Relaxed structures from a DFT study of Ir on Zr's site in ZrO2 (P21/c)

They can include metastable forms and reference structures, such as a clean host or a free molecule. Learned potentials proposed many of the starting structures, and made any amorphous part.

A periodic cell (IrO48Zr23, charge -3), relaxed in r2SCAN:
72
Lattice="6.0144 -5.2253 -5.2696 6.0144 5.2253 -5.2696 3.4302 0 10.5104" pbc="T T T"
O 8.518 0.822 -7.052
Zr 10.288 -0.238 -6.785
Zr 7.332 -2.908 -6.352
Zr 7.336 2.426 -6.355
O 9.072 -1.784 -6.095
O 10.846 1.275 -5.359
O 6.177 3.863 -5.291
O 6.264 -1.266 -5.167
O 11.381 -1.298 -5.177
O 8.049 -3.437 -4.405
O 8.05 1.799 -4.389
Zr 9.803 -2.408 -4.166
Zr 9.837 2.858 -4.146
Zr 12.203 0.262 -3.852
Zr 6.908 0.202 -3.74
O 8.665 -0.825 -3.49
Ir 7.087 -4.859 -3.28
O 5.345 1.375 -2.751
O 5.299 -3.888 -2.706
O 10.45 1.336 -2.749
O 5.843 -1.369 -2.558
O 10.967 -1.36 -2.55
O 5.913 3.915 -2.513
O 2.519 0.829 -1.831
O 7.614 0.753 -1.762
O 12.774 0.8 -1.824
Zr 4.261 -0.256 -1.56
Zr 9.425 -0.232 -1.559
Zr 14.565 -0.231 -1.536
Zr 6.492 -2.931 -1.066
Zr 6.49 2.382 -1.11
O 8.275 -1.907 -0.9
O 3.089 -1.782 -0.852
O 8.322 3.291 -0.942
O 7.389 -4.714 -0.476
O 4.902 1.242 -0.124
O 10.074 1.242 -0.131
O 5.404 -1.264 0.05
O 10.534 -1.262 0.103
O 12.391 1.731 0.793
O 7.195 1.798 0.827
Zr 8.928 -2.409 1.114
Zr 9.006 2.804 1.062
O 7.003 -3.069 1.196
Zr 6.021 0.204 1.526
Zr 11.23 0.21 1.515
O 2.72 -0.764 1.721
O 7.885 -0.695 1.713
O 12.946 -0.901 1.819
O 7.833 4.322 1.8
O 9.64 -3.925 2.441
O 4.438 1.346 2.518
O 9.661 1.352 2.499
O 10.093 -1.392 2.73
O 4.981 -1.335 2.711
O 10.156 3.869 2.692
O 6.801 0.881 3.424
Zr 8.536 -0.22 3.7
Zr 3.043 -0.113 3.696
Zr 5.607 -2.824 4.088
Zr 5.588 2.377 4.147
O 7.338 -1.724 4.379
O 7.274 3.511 4.444
O 9.063 -3.848 4.96
O 9.191 1.229 5.123
O 4.043 1.276 5.135
O 4.54 -1.296 5.376
O 6.403 1.719 6.046
Zr 8.168 -2.453 6.317
Zr 8.151 2.878 6.306
Zr 5.206 0.19 6.724
O 6.96 -0.892 7.02

A periodic cell (IrO48Zr23, charge +3, net moment 2 μB), relaxed in HSE06:
72
Lattice="6.0144 -5.2253 -5.2696 6.0144 5.2253 -5.2696 3.4302 0 10.5104" pbc="T T T"
O 8.582 0.915 -7.111
Zr 10.22 -0.254 -6.786
Zr 7.325 -2.802 -6.392
Zr 7.389 2.381 -6.384
O 9.044 -1.765 -6.014
O 10.921 1.3 -5.436
O 11.385 -1.272 -5.175
O 6.231 -1.276 -5.149
O 6.32 4.095 -5.053
O 8.127 1.731 -4.465
O 8.019 -3.664 -4.428
Zr 9.856 2.762 -4.227
Zr 9.887 -2.389 -4.137
Zr 12.106 0.214 -3.771
Zr 6.926 0.217 -3.732
O 8.618 -0.95 -3.439
O 5.446 -3.941 -2.846
O 10.534 1.316 -2.8
O 5.371 1.4 -2.732
O 5.901 4.014 -2.583
O 10.991 -1.363 -2.545
O 5.772 -1.34 -2.517
O 7.615 -4.362 -1.989
O 7.697 0.878 -1.854
O 12.858 0.907 -1.879
O 2.515 0.919 -1.805
Zr 9.416 -0.226 -1.558
Zr 14.531 -0.225 -1.583
Zr 4.229 -0.183 -1.518
Zr 6.492 -2.761 -1.103
Zr 6.54 2.387 -1.101
O 3.066 -1.709 -0.779
O 8.217 -1.739 -0.821
O 8.215 3.535 -0.836
O 10.088 1.273 -0.16
O 4.92 1.276 -0.102
O 5.404 -1.279 0.111
O 10.539 -1.272 0.095
O 7.284 -3.548 0.709
O 7.263 1.715 0.762
O 12.412 1.713 0.757
Zr 8.964 -2.381 1.088
Zr 8.987 2.816 1.086
Zr 6.063 0.223 1.521
Zr 11.22 0.211 1.494
Ir 0.87 0.221 1.563
O 7.751 -0.914 1.83
O 2.377 -0.811 1.762
O 7.785 4.315 1.822
O 12.924 -0.925 1.866
O 9.618 -3.865 2.541
O 4.455 1.33 2.517
O 9.668 1.331 2.479
O 4.797 -1.343 2.707
O 10.109 -1.335 2.734
O 10.102 3.879 2.765
O 6.806 0.888 3.411
Zr 8.538 -0.197 3.707
Zr 3.416 -0.194 3.777
Zr 5.623 -2.84 4.135
Zr 5.648 2.395 4.167
O 7.347 -1.725 4.449
O 7.41 3.485 4.468
O 4.061 1.262 5.147
O 9.24 1.306 5.125
O 9.268 -4.038 5.274
O 4.526 -1.262 5.378
O 6.387 1.737 6.065
Zr 8.054 -2.336 6.33
Zr 8.091 2.826 6.355
Zr 5.19 0.23 6.81
O 6.895 -0.863 7.094

A periodic cell (IrO48Zr23, charge +2, net moment 3 μB), relaxed in HSE06:
72
Lattice="6.0144 -5.2253 -5.2696 6.0144 5.2253 -5.2696 3.4302 0 10.5104" pbc="T T T"
O 8.575 0.918 -7.108
Zr 10.201 -0.274 -6.761
Zr 7.398 2.396 -6.398
O 9.015 -1.764 -5.977
O 10.925 1.288 -5.457
O 6.231 -1.184 -5.167
O 11.359 -1.286 -5.146
O 6.281 4.289 -4.958
O 8.127 1.733 -4.474
O 7.898 -3.742 -4.386
Zr 9.867 2.77 -4.211
Zr 9.848 -2.398 -4.138
Zr 12.094 0.217 -3.78
Zr 6.92 0.239 -3.738
O 8.605 -0.949 -3.428
O 5.478 -3.989 -2.909
O 10.497 1.313 -2.809
O 5.372 1.388 -2.744
O 5.788 -1.363 -2.53
O 10.975 -1.364 -2.544
O 5.924 3.944 -2.478
O 12.803 0.915 -1.902
O 7.675 -4.395 -1.827
O 2.52 0.922 -1.823
O 7.694 0.874 -1.841
Zr 9.42 -0.214 -1.557
Zr 14.543 -0.111 -1.564
Zr 4.226 -0.2 -1.541
Zr 6.487 -2.764 -1.113
Zr 6.539 2.366 -1.073
O 3.054 -1.693 -0.759
O 8.221 -1.741 -0.833
O 8.227 3.515 -0.796
O 10.086 1.28 -0.153
O 4.915 1.264 -0.105
O 5.408 -1.286 0.102
O 10.546 -1.255 0.093
O 7.254 -3.504 0.741
O 7.261 1.722 0.788
O 12.422 1.707 0.756
Zr 8.963 -2.375 1.068
Zr 8.972 2.848 1.118
Zr 6.056 0.224 1.515
Zr 11.218 0.229 1.49
O 7.76 -0.891 1.824
Ir 0.987 0.108 1.788
O 7.778 4.351 1.818
O 2.54 -0.916 1.864
O 12.923 -0.931 1.897
O 9.667 -3.875 2.409
O 4.447 1.316 2.499
O 9.678 1.343 2.475
O 4.892 -1.353 2.729
O 10.087 -1.329 2.719
O 10.091 3.9 2.804
O 6.822 0.943 3.385
Zr 8.527 -0.176 3.708
Zr 3.478 -0.23 3.809
Zr 10.695 -2.82 4.073
Zr 5.633 -2.833 4.15
Zr 5.674 2.428 4.157
O 7.27 -1.615 4.469
O 7.42 3.555 4.489
O 9.036 -3.702 4.869
O 4.112 1.281 5.11
O 9.238 1.382 5.111
O 4.526 -1.263 5.407
O 6.428 1.751 6.044
Zr 8.12 -2.377 6.273
Zr 8.112 2.862 6.352
Zr 5.238 0.235 6.783
O 6.91 -0.886 7.104

A periodic cell (IrO48Zr23, charge +1, net moment 2 μB), relaxed in HSE06:
72
Lattice="6.0144 -5.2253 -5.2696 6.0144 5.2253 -5.2696 3.4302 0 10.5104" pbc="T T T"
O 8.56 0.908 -7.102
Zr 10.22 -0.251 -6.783
Zr 7.369 2.414 -6.374
O 9.027 -1.765 -6.002
O 10.926 1.275 -5.439
O 11.363 -1.292 -5.154
O 6.235 -1.221 -5.155
O 6.288 4.138 -5.052
O 8.124 1.708 -4.48
O 7.954 -3.679 -4.399
Zr 9.837 2.789 -4.2
Zr 9.82 -2.416 -4.149
Zr 12.087 0.208 -3.771
Zr 6.916 0.232 -3.741
O 8.606 -0.943 -3.431
O 5.434 -3.961 -2.849
O 10.498 1.316 -2.799
O 5.37 1.391 -2.749
O 5.796 -1.357 -2.523
O 10.963 -1.366 -2.542
O 5.922 3.949 -2.508
O 7.684 -4.37 -1.862
O 12.815 0.896 -1.889
O 2.523 0.903 -1.828
O 7.689 0.876 -1.841
Zr 9.409 -0.225 -1.553
Zr 4.229 -0.21 -1.542
Zr 14.562 -0.16 -1.548
Zr 6.474 -2.793 -1.117
Zr 6.525 2.379 -1.089
O 3.066 -1.719 -0.786
O 8.213 -1.745 -0.829
O 8.223 3.515 -0.803
O 4.918 1.26 -0.118
O 10.079 1.269 -0.149
O 5.398 -1.287 0.106
O 10.54 -1.265 0.099
O 7.256 -3.519 0.742
O 7.26 1.719 0.78
O 12.41 1.707 0.765
Zr 8.964 -2.39 1.07
Zr 8.975 2.844 1.104
Zr 6.061 0.218 1.509
Zr 11.214 0.223 1.506
O 2.566 -0.928 1.845
O 7.766 -0.898 1.817
Ir 0.989 0.139 1.751
O 7.774 4.335 1.818
O 12.923 -0.923 1.873
O 9.664 -3.886 2.43
O 4.471 1.316 2.496
O 9.664 1.341 2.483
O 4.914 -1.358 2.731
O 10.089 -1.344 2.731
O 10.101 3.889 2.763
O 6.824 0.915 3.39
Zr 8.532 -0.199 3.714
Zr 3.462 -0.238 3.767
Zr 5.635 -2.848 4.148
Zr 10.716 -2.846 4.105
Zr 5.663 2.407 4.153
O 7.295 -1.661 4.457
O 7.391 3.531 4.467
O 9.071 -3.78 4.938
O 4.091 1.269 5.107
O 9.224 1.335 5.114
O 4.53 -1.268 5.387
O 6.422 1.742 6.036
Zr 8.122 -2.404 6.299
Zr 8.139 2.882 6.338
Zr 5.238 0.232 6.772
O 6.92 -0.889 7.087

A periodic cell (IrO48Zr23, net moment 1 μB), relaxed in HSE06:
72
Lattice="6.0144 -5.2253 -5.2696 6.0144 5.2253 -5.2696 3.4302 0 10.5104" pbc="T T T"
O 8.542 0.901 -7.081
Zr 10.238 -0.227 -6.786
Zr 7.315 -2.867 -6.36
Zr 7.356 2.431 -6.366
O 9.042 -1.751 -6.037
O 10.926 1.282 -5.416
O 11.37 -1.274 -5.156
O 6.239 -1.221 -5.142
O 6.271 4.093 -5.1
O 8.104 1.75 -4.462
O 8.039 -3.583 -4.442
Zr 9.76 -2.434 -4.161
Zr 9.829 2.831 -4.185
Zr 12.067 0.211 -3.758
Zr 6.915 0.245 -3.74
O 8.622 -0.883 -3.438
O 5.389 -3.944 -2.797
O 10.496 1.345 -2.784
O 5.358 1.382 -2.751
O 5.807 -1.352 -2.518
O 10.953 -1.347 -2.525
O 5.882 3.913 -2.515
O 7.715 -4.301 -1.886
O 12.814 0.901 -1.873
O 2.534 0.893 -1.843
O 7.68 0.89 -1.833
Zr 4.239 -0.208 -1.541
Zr 9.404 -0.212 -1.544
Zr 14.566 -0.159 -1.545
Zr 6.483 -2.806 -1.115
Zr 6.502 2.395 -1.089
O 3.073 -1.726 -0.804
O 8.209 -1.722 -0.815
O 8.21 3.531 -0.807
O 4.928 1.266 -0.123
O 10.074 1.281 -0.14
O 5.398 -1.27 0.111
O 10.538 -1.258 0.112
O 7.258 -3.516 0.753
O 7.265 1.731 0.786
O 12.398 1.728 0.785
Zr 8.969 -2.384 1.085
Zr 8.974 2.858 1.099
Zr 6.066 0.233 1.513
Zr 11.21 0.229 1.521
Ir 0.954 0.135 1.744
O 2.617 -0.876 1.821
O 7.77 -0.89 1.822
O 7.768 4.342 1.823
O 12.923 -0.898 1.853
O 9.663 -3.883 2.447
O 4.496 1.335 2.501
O 9.654 1.356 2.492
O 4.932 -1.339 2.741
O 10.093 -1.339 2.743
O 10.104 3.897 2.747
O 6.83 0.915 3.404
Zr 3.437 -0.216 3.745
Zr 8.539 -0.206 3.724
Zr 5.654 2.416 4.148
Zr 5.637 -2.834 4.155
O 7.311 -1.676 4.456
O 7.376 3.534 4.458
O 9.088 -3.814 4.993
O 4.081 1.281 5.109
O 9.218 1.326 5.118
O 4.527 -1.256 5.379
O 6.413 1.751 6.038
Zr 8.134 -2.411 6.318
Zr 8.136 2.892 6.339
Zr 5.236 0.238 6.769
O 6.93 -0.882 7.075

A periodic cell (IrO48Zr23, charge -1), relaxed in HSE06:
72
Lattice="6.0144 -5.2253 -5.2696 6.0144 5.2253 -5.2696 3.4302 0 10.5104" pbc="T T T"
O 8.535 0.877 -7.088
Zr 10.26 -0.233 -6.806
Zr 7.329 -2.889 -6.363
Zr 7.356 2.425 -6.375
O 9.053 -1.757 -6.055
O 10.945 1.257 -5.429
O 11.376 -1.291 -5.159
O 6.246 -1.223 -5.153
O 6.245 4.082 -5.139
O 8.104 1.745 -4.473
O 8.034 -3.576 -4.445
Zr 9.745 -2.452 -4.179
Zr 9.848 2.824 -4.193
Zr 6.919 0.236 -3.756
Zr 12.066 0.197 -3.772
O 8.628 -0.889 -3.448
O 5.345 -3.937 -2.806
O 10.495 1.33 -2.792
O 5.36 1.354 -2.772
O 5.826 -1.362 -2.533
O 10.952 -1.36 -2.53
O 5.867 3.864 -2.502
O 2.541 0.87 -1.859
O 12.804 0.875 -1.88
O 7.738 -4.297 -1.811
O 7.682 0.877 -1.844
Zr 4.25 -0.232 -1.559
Zr 9.407 -0.224 -1.554
Zr 14.576 -0.169 -1.556
Zr 6.488 -2.83 -1.14
Zr 6.493 2.377 -1.104
O 3.088 -1.756 -0.838
O 8.216 -1.726 -0.819
O 8.211 3.504 -0.823
O 10.075 1.269 -0.151
O 4.928 1.25 -0.14
O 5.41 -1.28 0.092
O 10.545 -1.267 0.103
O 7.249 -3.504 0.776
O 7.266 1.717 0.779
O 12.399 1.716 0.774
Zr 8.976 -2.4 1.074
Zr 8.976 2.845 1.081
Zr 6.065 0.213 1.502
Zr 11.212 0.218 1.514
O 2.72 -0.908 1.796
O 7.786 -0.893 1.81
O 12.923 -0.906 1.834
Ir 0.989 0.091 1.798
O 7.772 4.331 1.805
O 9.684 -3.911 2.408
O 4.506 1.323 2.482
O 9.655 1.346 2.477
O 4.996 -1.356 2.736
O 10.095 -1.362 2.734
O 10.113 3.879 2.723
O 6.844 0.912 3.387
Zr 3.425 -0.242 3.709
Zr 8.546 -0.223 3.715
Zr 5.645 -2.842 4.143
Zr 5.655 2.397 4.133
O 7.299 -1.666 4.449
O 7.362 3.53 4.443
O 9.037 -3.756 4.881
O 4.094 1.269 5.089
O 9.219 1.317 5.104
O 4.522 -1.27 5.361
O 6.428 1.737 6.021
Zr 8.16 -2.441 6.311
Zr 8.154 2.896 6.319
Zr 5.25 0.223 6.738
O 6.94 -0.902 7.061

A periodic cell (IrO48Zr23, charge -2, net moment 1 μB), relaxed in HSE06:
72
Lattice="6.0144 -5.2253 -5.2696 6.0144 5.2253 -5.2696 3.4302 0 10.5104" pbc="T T T"
O 8.481 0.797 -7.071
Zr 10.337 -0.196 -6.842
Zr 7.368 2.347 -6.394
Zr 7.414 -2.851 -6.344
O 9.095 -1.714 -6.062
O 10.936 1.256 -5.318
O 6.218 3.824 -5.193
O 6.256 -1.294 -5.15
O 11.452 -1.251 -5.136
O 8.102 1.76 -4.453
O 8.114 -3.338 -4.367
Zr 9.887 -2.338 -4.175
Zr 9.839 2.852 -4.183
Zr 4.71 -2.452 -4.108
Zr 6.93 0.198 -3.765
Zr 12.079 0.249 -3.728
O 8.697 -0.829 -3.457
O 5.372 1.271 -2.796
O 10.505 1.363 -2.736
O 5.125 -3.753 -2.587
O 5.872 -1.327 -2.537
O 10.989 -1.328 -2.515
O 5.665 3.724 -2.444
O 2.65 0.97 -1.93
O 7.673 0.858 -1.83
O 12.83 0.866 -1.819
O 7.653 -4.354 -1.609
Zr 4.268 -0.237 -1.564
Zr 14.575 -0.236 -1.564
Zr 9.395 -0.22 -1.533
Zr 6.468 -2.867 -1.125
Zr 6.481 2.378 -1.129
O 3.098 -1.792 -0.873
O 8.237 3.436 -0.875
O 8.231 -1.736 -0.82
O 4.918 1.271 -0.136
O 10.059 1.262 -0.133
O 5.397 -1.255 0.097
O 10.548 -1.272 0.108
Ir 1.186 0.202 0.703
O 7.236 1.748 0.815
O 12.356 1.749 0.806
O 7.216 -3.421 0.885
Zr 8.973 -2.405 1.084
Zr 8.976 2.829 1.062
Zr 6.051 0.211 1.519
Zr 11.21 0.209 1.513
O 2.707 -0.759 1.669
O 7.799 -0.858 1.795
O 12.912 -0.886 1.777
O 7.812 4.366 1.792
O 9.68 -3.921 2.484
O 9.629 1.341 2.479
O 4.51 1.376 2.498
O 10.092 -1.385 2.736
O 4.95 -1.344 2.719
O 10.139 3.865 2.718
O 6.816 0.86 3.423
Zr 8.539 -0.255 3.724
Zr 3.281 -0.171 3.659
Zr 5.641 2.381 4.146
Zr 5.617 -2.816 4.154
O 7.346 -1.748 4.432
O 7.346 3.49 4.428
O 9.107 -3.928 5.09
O 9.224 1.224 5.104
O 4.068 1.272 5.127
O 4.516 -1.267 5.359
O 6.404 1.71 6.014
Zr 8.112 2.829 6.378
Zr 5.214 0.21 6.754
O 6.933 -0.902 7.058

A periodic cell (IrO48Zr23, charge -3), relaxed in HSE06:
72
Lattice="6.0144 -5.2253 -5.2696 6.0144 5.2253 -5.2696 3.4302 0 10.5104" pbc="T T T"
O 8.466 0.784 -7.055
Zr 10.33 -0.198 -6.828
Zr 7.367 2.372 -6.384
Zr 7.433 -2.912 -6.281
O 9.109 -1.715 -6.059
O 10.941 1.249 -5.303
O 6.172 3.756 -5.214
O 6.256 -1.297 -5.138
O 11.465 -1.251 -5.128
O 8.097 1.777 -4.445
O 8.113 -3.289 -4.325
Zr 9.853 -2.341 -4.179
Zr 9.841 2.856 -4.183
Zr 4.718 -2.46 -4.099
Zr 6.928 0.202 -3.769
Zr 12.09 0.242 -3.711
O 8.711 -0.784 -3.461
O 5.382 1.276 -2.797
O 10.507 1.368 -2.729
O 5.107 -3.747 -2.563
O 5.876 -1.324 -2.53
O 10.98 -1.324 -2.506
O 5.657 3.726 -2.436
O 2.694 1.002 -1.986
O 7.671 0.862 -1.822
O 12.836 0.872 -1.815
O 7.646 -4.358 -1.604
Zr 4.257 -0.234 -1.567
Zr 9.392 -0.216 -1.529
Zr 14.624 -0.233 -1.525
Zr 6.464 -2.868 -1.121
Zr 6.474 2.383 -1.127
O 3.141 -1.834 -0.903
O 8.237 3.439 -0.885
O 8.231 -1.739 -0.824
O 4.924 1.268 -0.138
O 10.057 1.26 -0.13
O 5.405 -1.254 0.102
O 10.542 -1.273 0.117
Ir 1.169 0.205 0.605
O 7.244 1.749 0.812
O 12.345 1.752 0.82
O 7.22 -3.427 0.886
Zr 8.981 -2.412 1.093
Zr 8.981 2.838 1.062
Zr 6.056 0.215 1.518
Zr 11.203 0.204 1.53
O 2.706 -0.75 1.622
O 7.796 -0.865 1.791
O 12.904 -0.884 1.786
O 7.822 4.359 1.804
O 9.686 -3.936 2.474
O 9.624 1.349 2.482
O 4.516 1.373 2.492
O 10.08 -1.395 2.738
O 4.951 -1.345 2.715
O 10.166 3.862 2.701
O 6.827 0.864 3.411
Zr 3.27 -0.167 3.628
Zr 8.552 -0.269 3.73
Zr 5.645 2.381 4.138
Zr 5.624 -2.824 4.159
O 7.335 -1.737 4.438
O 7.313 3.513 4.431
O 9.045 -3.906 5.093
O 9.225 1.202 5.106
O 4.062 1.271 5.115
O 4.513 -1.266 5.347
O 6.407 1.699 5.986
Zr 8.102 2.835 6.378
Zr 5.217 0.212 6.743
O 6.938 -0.901 7.051

A periodic cell (IrO48Zr23, charge +1), relaxed in HSE06:
72
Lattice="6.0144 -5.2253 -5.2696 6.0144 5.2253 -5.2696 3.4302 0 10.5104" pbc="T T T"
O 8.556 0.901 -7.096
Zr 10.25 -0.213 -6.795
Zr 7.366 2.405 -6.373
Zr 7.366 -2.84 -6.342
O 9.061 -1.747 -6.052
O 10.92 1.301 -5.408
O 11.388 -1.259 -5.173
O 6.236 -1.267 -5.134
O 6.296 4.028 -5.119
O 8.098 -3.556 -4.461
O 8.114 1.733 -4.473
Zr 9.812 -2.408 -4.154
Zr 9.803 2.842 -4.189
Zr 12.075 0.221 -3.756
Ir 6.881 -4.989 -3.679
Zr 6.922 0.237 -3.735
O 8.633 -0.883 -3.441
O 5.373 -3.91 -2.776
O 10.52 1.353 -2.78
O 5.361 1.4 -2.744
O 5.888 3.978 -2.574
O 5.792 -1.329 -2.507
O 10.969 -1.342 -2.526
O 7.651 -4.294 -1.995
O 12.854 0.901 -1.854
O 2.532 0.904 -1.841
O 7.686 0.901 -1.843
Zr 14.558 -0.223 -1.557
Zr 4.239 -0.187 -1.523
Zr 9.403 -0.211 -1.547
Zr 6.476 -2.785 -1.098
Zr 6.512 2.414 -1.106
O 3.071 -1.721 -0.808
O 8.206 -1.721 -0.811
O 8.205 3.55 -0.82
O 4.935 1.284 -0.12
O 10.079 1.28 -0.146
O 5.388 -1.26 0.122
O 10.534 -1.266 0.109
O 7.276 -3.538 0.731
O 7.266 1.734 0.772
O 12.401 1.734 0.78
Zr 8.967 -2.382 1.095
Zr 8.984 2.846 1.084
Zr 6.069 0.239 1.515
Zr 11.213 0.221 1.514
O 7.76 -0.902 1.828
O 12.928 -0.895 1.839
O 2.499 -0.824 1.774
O 7.774 4.33 1.831
O 9.627 -3.87 2.542
O 4.491 1.347 2.512
O 9.652 1.348 2.488
O 4.866 -1.325 2.731
O 10.107 -1.336 2.745
O 10.107 3.888 2.738
O 6.818 0.886 3.419
Zr 3.393 -0.193 3.721
Zr 8.547 -0.212 3.72
Zr 5.626 -2.831 4.148
Zr 5.641 2.401 4.157
O 7.366 -1.747 4.447
O 7.383 3.497 4.452
O 4.047 1.274 5.131
O 9.223 1.297 5.123
O 9.275 -4.034 5.285
O 4.531 -1.253 5.368
O 6.388 1.747 6.05
Zr 8.121 2.866 6.346
Zr 8.089 -2.363 6.357
Zr 5.204 0.239 6.786
O 6.915 -0.863 7.077

A periodic cell (IrO48Zr23, charge +3, net moment 2 μB), relaxed in DD-RSH-CAM:
72
Lattice="6.0144 -5.2253 -5.2696 6.0144 5.2253 -5.2696 3.4302 0 10.5104" pbc="T T T"
O 8.579 0.931 -7.125
Zr 10.206 -0.247 -6.798
Zr 7.39 2.401 -6.373
O 9.036 -1.747 -5.989
O 10.947 1.301 -5.435
O 11.391 -1.264 -5.166
O 6.228 -1.297 -5.144
O 6.262 4.041 -5.077
O 8.155 1.719 -4.47
O 8.038 -3.698 -4.442
Zr 9.915 2.71 -4.257
Zr 9.944 -2.354 -4.137
Zr 12.149 0.215 -3.761
Ir 6.809 -5.001 -3.682
Zr 6.935 0.221 -3.736
O 8.607 -0.992 -3.418
O 5.397 -3.896 -2.816
O 10.575 1.3 -2.807
O 5.394 1.397 -2.745
O 5.838 4.006 -2.575
O 10.989 -1.361 -2.534
O 5.777 -1.325 -2.516
O 7.623 -4.344 -2.007
O 7.72 0.896 -1.882
O 12.899 0.933 -1.894
O 2.526 0.936 -1.791
Zr 9.416 -0.23 -1.555
Zr 14.549 -0.241 -1.552
Zr 4.238 -0.195 -1.518
Zr 6.506 -2.769 -1.125
Zr 6.541 2.375 -1.11
O 3.075 -1.699 -0.759
O 8.207 -1.714 -0.801
O 8.197 3.552 -0.843
O 10.097 1.28 -0.179
O 4.926 1.279 -0.11
O 5.41 -1.277 0.113
O 10.521 -1.269 0.107
O 7.303 -3.562 0.686
O 7.274 1.701 0.731
O 12.415 1.704 0.735
Zr 8.954 -2.374 1.087
Zr 8.988 2.817 1.084
Zr 6.071 0.227 1.512
Zr 11.219 0.227 1.491
O 2.331 -0.865 1.735
O 7.733 -0.931 1.855
O 12.884 -0.945 1.886
O 7.787 4.29 1.851
O 9.643 -3.861 2.536
O 4.466 1.323 2.502
O 9.672 1.337 2.465
O 4.758 -1.344 2.704
O 10.085 -1.326 2.738
O 10.099 3.882 2.771
O 6.822 0.914 3.381
Zr 8.529 -0.195 3.712
Zr 3.414 -0.183 3.804
Zr 5.635 -2.846 4.136
Zr 10.757 -2.777 4.083
Zr 5.653 2.39 4.173
O 7.321 -1.688 4.479
O 7.367 3.511 4.491
O 4.07 1.268 5.139
O 9.261 1.296 5.118
O 9.262 -4.038 5.284
O 4.507 -1.256 5.389
O 6.402 1.705 6.042
Zr 8.048 -2.335 6.343
Zr 8.093 2.842 6.357
Zr 5.196 0.23 6.816
O 6.879 -0.881 7.13

A periodic cell (IrO48Zr23, charge +2, net moment 3 μB), relaxed in DD-RSH-CAM:
72
Lattice="6.0144 -5.2253 -5.2696 6.0144 5.2253 -5.2696 3.4302 0 10.5104" pbc="T T T"
O 8.592 0.928 -7.134
Zr 10.197 -0.279 -6.754
Zr 7.41 2.386 -6.41
O 9.004 -1.757 -5.952
O 10.937 1.291 -5.467
O 6.216 -1.177 -5.159
O 11.346 -1.284 -5.132
O 6.256 4.301 -4.934
O 8.15 1.702 -4.507
O 7.888 -3.781 -4.395
Zr 9.864 2.769 -4.209
Zr 9.856 -2.39 -4.133
Zr 12.102 0.224 -3.78
Zr 6.928 0.244 -3.742
O 8.594 -0.971 -3.405
O 5.492 -3.985 -2.924
O 10.513 1.309 -2.822
O 5.391 1.39 -2.756
O 5.774 -1.36 -2.519
O 10.963 -1.363 -2.531
O 5.912 3.956 -2.459
O 7.715 0.9 -1.87
O 12.82 0.942 -1.928
O 7.682 -4.383 -1.839
O 2.53 0.937 -1.842
Zr 9.416 -0.216 -1.555
Zr 14.537 -0.108 -1.561
Zr 4.221 -0.205 -1.541
Zr 6.489 -2.764 -1.113
Zr 6.546 2.362 -1.076
O 8.202 -1.712 -0.805
O 8.214 3.53 -0.768
O 3.043 -1.68 -0.74
O 10.105 1.279 -0.168
O 4.93 1.264 -0.116
O 5.395 -1.292 0.113
O 10.532 -1.258 0.104
O 7.269 -3.522 0.719
O 12.436 1.688 0.731
O 7.277 1.698 0.763
Zr 8.956 -2.37 1.071
Zr 8.966 2.851 1.122
Zr 6.06 0.225 1.512
Zr 11.227 0.229 1.483
Ir 0.985 0.106 1.793
O 7.762 4.33 1.846
O 12.91 -0.956 1.923
O 2.519 -0.936 1.889
O 7.744 -0.911 1.851
O 9.682 -3.876 2.395
O 4.463 1.314 2.484
O 9.697 1.338 2.46
O 4.874 -1.354 2.74
O 10.072 -1.328 2.729
O 10.075 3.898 2.821
O 6.839 0.967 3.36
Zr 8.521 -0.176 3.709
Zr 3.468 -0.232 3.811
Zr 5.638 -2.834 4.147
Zr 10.696 -2.818 4.06
Zr 5.679 2.425 4.157
O 7.259 -1.595 4.492
O 7.403 3.581 4.514
O 9.043 -3.686 4.847
O 4.128 1.282 5.095
O 9.253 1.395 5.098
O 4.507 -1.261 5.418
O 6.444 1.73 6.022
Zr 8.117 -2.375 6.27
Zr 8.109 2.865 6.353
Zr 5.244 0.237 6.778
O 6.893 -0.907 7.126

A periodic cell (IrO48Zr23, charge +1, net moment 2 μB), relaxed in DD-RSH-CAM:
72
Lattice="6.0144 -5.2253 -5.2696 6.0144 5.2253 -5.2696 3.4302 0 10.5104" pbc="T T T"
O 8.58 0.925 -7.13
Zr 10.217 -0.257 -6.777
Zr 7.378 2.408 -6.383
O 9.014 -1.752 -5.976
O 10.941 1.278 -5.453
O 11.346 -1.294 -5.138
O 6.217 -1.216 -5.144
O 6.275 4.142 -5.032
O 8.144 1.682 -4.51
O 7.949 -3.709 -4.413
Zr 9.832 2.792 -4.197
Zr 9.817 -2.414 -4.142
Zr 12.093 0.212 -3.773
Zr 6.923 0.235 -3.745
O 8.593 -0.965 -3.405
O 5.457 -3.961 -2.866
O 10.514 1.313 -2.814
O 5.388 1.389 -2.764
O 5.781 -1.355 -2.51
O 10.948 -1.365 -2.528
O 5.907 3.956 -2.49
O 7.7 -4.347 -1.886
O 2.537 0.921 -1.851
O 7.71 0.902 -1.871
O 12.832 0.923 -1.917
Zr 4.224 -0.216 -1.54
Zr 9.405 -0.227 -1.55
Zr 14.557 -0.16 -1.544
Zr 6.48 -2.795 -1.12
Zr 6.531 2.374 -1.092
O 3.052 -1.701 -0.762
O 8.193 -1.715 -0.798
O 8.205 3.536 -0.774
O 10.098 1.27 -0.163
O 4.933 1.261 -0.131
O 5.384 -1.294 0.118
O 10.524 -1.268 0.112
O 7.274 -3.541 0.716
O 12.428 1.686 0.736
O 7.277 1.693 0.754
Zr 8.96 -2.385 1.074
Zr 8.97 2.847 1.108
Zr 6.065 0.22 1.506
Zr 11.223 0.223 1.5
O 7.748 -0.922 1.847
Ir 0.984 0.136 1.756
O 7.756 4.311 1.847
O 2.542 -0.948 1.869
O 12.913 -0.947 1.899
O 9.68 -3.887 2.415
O 4.488 1.312 2.482
O 9.684 1.337 2.467
O 4.893 -1.358 2.745
O 10.073 -1.343 2.744
O 10.084 3.888 2.778
O 6.843 0.941 3.363
Zr 8.528 -0.2 3.716
Zr 3.451 -0.239 3.77
Zr 5.639 -2.85 4.144
Zr 10.718 -2.85 4.101
Zr 5.669 2.404 4.152
O 7.28 -1.638 4.483
O 7.373 3.559 4.496
O 9.075 -3.766 4.915
O 4.109 1.271 5.091
O 9.241 1.344 5.1
O 4.51 -1.267 5.398
O 6.44 1.719 6.012
Zr 8.121 -2.4 6.297
Zr 8.137 2.885 6.34
Zr 5.244 0.235 6.768
O 6.902 -0.914 7.112
